Relaxed structures: RuCo2Ni2Al5

Films of RuCo2Ni2Al5 with (11-20) faces were cut to different thicknesses. Each has the bulk's composition, and bare surfaces. The in-plane lattice was held at the bulk's, and all atoms relaxed.

The (11-20) surface of RuCo2Ni2Al5 (Cm), 4.1 Å film, spin-polarized, relaxed in r2SCAN:
20
Lattice="8.6674 0.0016 0 -1.9204 6.7982 0 0 0 15.0341" pbc="T T F"
Al 5.32 2.722 6.423
Al 1.427 4.055 6.433
Al 6.275 5.504 6.449
Al 2.44 6.772 6.412
Al 0.465 1.348 6.46
Co 7.686 3.435 6.53
Ni 6.738 0.692 6.61
Ru 2.914 2.003 6.558
Co 3.883 4.76 6.564
Ni -0.023 6.109 6.582
Ni 5.778 4.092 8.424
Co 8.647 0.036 8.504
Co 4.843 1.361 8.47
Ni 0.937 2.71 8.452
Ru 1.954 5.402 8.476
Al 2.387 0.656 8.601
Al 7.236 2.105 8.585
Al 3.4 3.372 8.622
Al -0.495 4.747 8.574
Al 4.36 6.121 8.611

The (11-20) surface of RuCo2Ni2Al5 (Cm), 4.1 Å film, spin-polarized, relaxed in PBEsol:
20
Lattice="8.6349 0.001 0 -1.9137 6.7747 0 0 0 15.0341" pbc="T T F"
Al 0.457 1.374 6.407
Al 5.321 2.734 6.406
Al 1.412 4.07 6.419
Al 6.227 5.391 6.407
Al 2.441 6.761 6.394
Ni 6.735 0.673 6.612
Ru 2.895 2.031 6.56
Co 3.853 4.757 6.633
Ni -0.03 6.086 6.594
Co 7.673 3.39 6.68
Co 8.629 0.003 8.354
Co 4.81 1.37 8.401
Ni 0.927 2.699 8.44
Ni 5.778 4.061 8.423
Ru 1.938 5.419 8.474
Al 2.369 0.683 8.616
Al 7.184 2.004 8.627
Al 3.397 3.374 8.64
Al -0.499 4.761 8.627
Al 4.364 6.121 8.628

The (11-20) surface of RuCo2Ni2Al5 (Cm), 6.1 Å film, spin-polarized, relaxed in r2SCAN:
30
Lattice="8.6674 0.0016 0 -1.9204 6.7982 0 0 0 17.0667" pbc="T T F"
Al 0.453 1.338 6.445
Al 1.434 4.093 6.44
Al 4.362 0.011 6.461
Ru 2.87 2.04 6.485
Al 5.318 2.702 6.456
Co 3.92 4.759 6.537
Al 6.279 5.455 6.454
Ni 6.753 0.675 6.611
Co 7.701 3.407 6.572
Ni -0.02 6.111 6.6
Co 0.008 0.016 8.533
Al 2.41 0.731 8.533
Co 4.838 1.36 8.533
Al 7.215 2.049 8.533
Ni 0.934 2.729 8.533
Al 3.394 3.365 8.533
Ni 5.779 4.075 8.533
Al -0.514 4.758 8.533
Ru 1.928 5.431 8.533
Al 4.355 6.109 8.533
Ni 6.753 0.675 10.456
Co 7.701 3.407 10.495
Co 3.92 4.759 10.53
Ni -0.02 6.111 10.466
Al 4.362 0.011 10.606
Al 0.453 1.338 10.622
Ru 2.87 2.04 10.582
Al 5.318 2.702 10.611
Al 1.434 4.093 10.627
Al 6.279 5.455 10.612

The (11-20) surface of RuCo2Ni2Al5 (Cm), 6.1 Å film, spin-polarized, relaxed in PBEsol:
30
Lattice="8.6349 0.001 0 -1.9137 6.7747 0 0 0 17.0667" pbc="T T F"
Al 0.448 1.353 6.427
Al 5.318 2.717 6.429
Al 1.424 4.082 6.404
Al 6.233 5.411 6.428
Al 2.442 6.766 6.429
Ru 2.881 2.033 6.506
Ni 6.731 0.676 6.631
Co -0.957 3.39 6.633
Co 3.88 4.749 6.605
Ni -0.037 6.088 6.61
Co 8.627 0 8.533
Al 2.394 0.712 8.533
Co 4.829 1.371 8.533
Al 7.192 2.034 8.533
Ni 0.931 2.703 8.533
Al 3.388 3.361 8.533
Ni 5.776 4.068 8.533
Al -0.506 4.74 8.533
Ru 1.915 5.411 8.533
Al 4.336 6.095 8.533
Ni 6.731 0.676 10.436
Co -0.957 3.39 10.434
Co 3.88 4.749 10.462
Ni -0.037 6.088 10.457
Al 0.448 1.353 10.64
Ru 2.881 2.033 10.561
Al 5.318 2.717 10.638
Al 6.233 5.411 10.638
Al 2.442 6.766 10.638
Al 1.424 4.082 10.662

The (11-20) surface of RuCo2Ni2Al5 (Cm), 8.1 Å film, spin-polarized, relaxed in r2SCAN:
40
Lattice="8.6674 0.0016 0 -1.9204 6.7982 0 0 0 19.0994" pbc="T T F"
Al 1.434 4.082 6.44
Al 4.367 0.014 6.457
Al 0.454 1.34 6.457
Ru 2.876 2.034 6.472
Al 5.316 2.71 6.471
Co 3.917 4.765 6.526
Al 6.276 5.452 6.47
Ni 6.751 0.675 6.597
Co 7.699 3.407 6.559
Ni -0.02 6.108 6.576
Al 2.409 0.709 8.501
Al 7.22 2.044 8.517
Al 3.4 3.382 8.496
Al -0.507 4.759 8.521
Ru 1.924 5.436 8.535
Al 4.355 6.114 8.526
Co 0.003 0.009 8.565
Co 4.843 1.359 8.557
Ni 0.94 2.726 8.558
Ni 5.791 4.079 8.582
Ni 6.751 0.68 10.517
Co -0.958 3.408 10.535
Co 3.883 4.758 10.543
Ni -0.02 6.125 10.542
Al 0.454 1.36 10.578
Ru 2.884 2.037 10.565
Al 5.315 2.715 10.574
Al 1.449 4.108 10.598
Al 6.26 5.443 10.583
Al 2.439 6.781 10.603
Co 8.659 0.008 12.54
Ni 0.941 2.709 12.523
Ni 5.791 4.074 12.503
Co 4.878 1.366 12.574
Al 7.236 2.053 12.629
Al 3.406 3.413 12.643
Al -0.506 4.739 12.643
Ru 1.915 5.433 12.628
Al 4.356 6.109 12.629
Al 2.394 0.683 12.659

The (11-20) surface of RuCo2Ni2Al5 (Cm), 8.1 Å film, spin-polarized, relaxed in PBEsol:
40
Lattice="8.6349 0.001 0 -1.9137 6.7747 0 0 0 19.0994" pbc="T T F"
Al 0.455 1.36 6.411
Al 5.321 2.72 6.413
Al 1.42 4.075 6.376
Al 6.228 5.404 6.42
Al 2.448 6.771 6.391
Ru 2.891 2.034 6.525
Ni 6.741 0.681 6.635
Co 7.676 3.391 6.649
Co 3.873 4.753 6.607
Ni -0.044 6.077 6.607
Al 2.39 0.694 8.521
Co 4.835 1.363 8.542
Al 7.195 2.036 8.545
Ni 0.93 2.707 8.549
Al 3.397 3.379 8.533
Ru 1.916 5.414 8.522
Al 4.337 6.095 8.539
Co 6.713 6.773 8.548
Ni 5.775 4.071 8.567
Al -0.505 4.738 8.551
Ni 6.732 0.683 10.532
Al 0.452 1.351 10.548
Ru 2.873 2.026 10.578
Al 5.294 2.707 10.56
Co 7.67 3.385 10.552
Al 1.433 4.081 10.578
Co 3.878 4.751 10.558
Al 6.239 5.424 10.554
Ni -0.027 6.095 10.551
Al 2.44 6.766 10.566
Co 8.632 0.004 12.451
Co 4.829 1.366 12.492
Ni 0.912 2.69 12.492
Ni 5.784 4.069 12.464
Ru 1.934 5.421 12.574
Al 2.376 0.688 12.723
Al 7.184 2.017 12.68
Al 3.405 3.384 12.708
Al -0.502 4.747 12.688
Al 4.364 6.108 12.687
